ZrWAlC (P3m1)

This crystal was modelled from ZrWAlC (P-6m2; itself made from Nb2AlC by substitution) by rearranging the Zr and W atoms into a pattern of space group P3m1.

How was it computed?
We optimised the atoms and lattice with plane-wave r2SCAN in VASP, keeping the symmetry. For comparison we relaxed it with the machine-learned potential SevenNet-l3i5.

Computing times, on virtual CPUs of a shared server
Method | k-points | One run
r2SCAN (VASP) | 11×11×1 | not given
r2SCAN (GPAW) | 11×11×1 | 5.9 min on 8 CPUs
rSCAN (VASP) | 11×11×1 | not given
SevenNet-l3i5 | n/a | under 1 s on 1 CPU
One run is the wall time to compute the 16-atom cell from scratch, at fixed geometry with those k-points, plus any analysis of its bands, orbitals and charges, which differs between methods.

The density of states is a broadened average over interpolated bands, and can be 20% or more from the value at the Fermi level itself. The formation energy's elemental references include diamond-cubic C.

Where are the atoms?
The crystal is trigonal, P3m1 (No. 156), with a = 3.141 Å, c = 27.987 Å. Its sites are C 1a (0, 0, 0.3682), 1a (0, 0, 0.8686), 1a (0, 0, 0.1365), 1a (0, 0, 0.6182); Al 1b (1/3, 2/3, 0.2526), 1b (1/3, 2/3, 0.7519), 1c (2/3, 1/3, 0.0026), 1c (2/3, 1/3, 0.5019); Zr 1b (1/3, 2/3, 0.4168), 1b (1/3, 2/3, 0.9168), 1b (1/3, 2/3, 0.0882), 1c (2/3, 1/3, 0.6669); W 1b (1/3, 2/3, 0.5778), 1c (2/3, 1/3, 0.1769), 1c (2/3, 1/3, 0.3280), 1c (2/3, 1/3, 0.8281).

What does the calculation predict?
Property | Method and value
Formation energy (eV/atom) | r2SCAN gives −0.418, SevenNet-l3i5 gives −0.330
Volume per atom (Å³) | r2SCAN gives 14.94, SevenNet-l3i5 gives 15.14
Bulk modulus (GPa) | SevenNet-l3i5 gives 134
Density of states within 0.4 eV of E_F (states/eV per atom) | r2SCAN gives 0.44

It has no band gap in r2SCAN, and the states at the Fermi level are mainly W d and Zr d.

What is known of its stability?
At 0 K, SevenNet-l3i5 finds no imaginary vibration in a supercell of 64 atoms.